Crystal record: TiSn2S4Se2 (C2/m)

The starting structure is that of SnS2 (P-3m1), with 1/3 of the S replaced by Se and 1/3 of the Sn replaced by Ti in one ordered arrangement.

The geometry is from PBE+D3(BJ) (VASP, 450 eV cutoff) under symmetry constraints.

Computing times, on virtual CPUs of a shared server
Method | k-points | One run
PBE+D3(BJ) (VASP) | 9×6×9 | 3 min on 4 CPUs
One run is the wall time to compute the 9-atom cell from scratch, at fixed geometry with those k-points, plus any analysis of its bands, orbitals and charges, which differs between methods.

The density of states is a broadened average over interpolated bands, and can be 20% or more from the value at the Fermi level itself. The formation energy's elemental references include the S8 molecule.

The crystal is monoclinic (C2/m). Its primitive cell in POSCAR format:
TiSn2S4Se2
1.0
0 3.6237 0
0.0598 0 5.7605
9.535 -1.8119 0.0923
S Ti Se Sn
4 1 2 2
Direct
0.6049 0.2436 0.2099
0.7243 0.7421 0.4486
0.2757 0.2579 0.5514
0.3951 0.7564 0.7901
0.5 0 0
0.949 0.2724 0.898
0.051 0.7276 0.102
0.1662 0.9974 0.3323
0.8338 0.0026 0.6677

Method | Formation energy (eV/atom) | Volume per atom (Å³) | Density of states at E_F (states/eV per atom)
PBE+D3(BJ) | −0.684 | 22.11 | 0.19

It has no band gap in PBE+D3(BJ), and the states at the Fermi level are mainly Ti d, Se p and S p.